Relaxed structures: ZnO

In ZnO, a fraction x of the Zn atoms was replaced by Cd. Every composition used one cell of 8 atoms with 4 of these sites, and the atoms and the lattice relaxed.

CdO (F-43m), relaxed in PBE:
{"group": "F-43m", "cell": {"a": 5.134}, "sites": [["Cd", "4b", 0, 0, 0.5], ["O", "4d", 0.25, 0.25, 0.75]]}
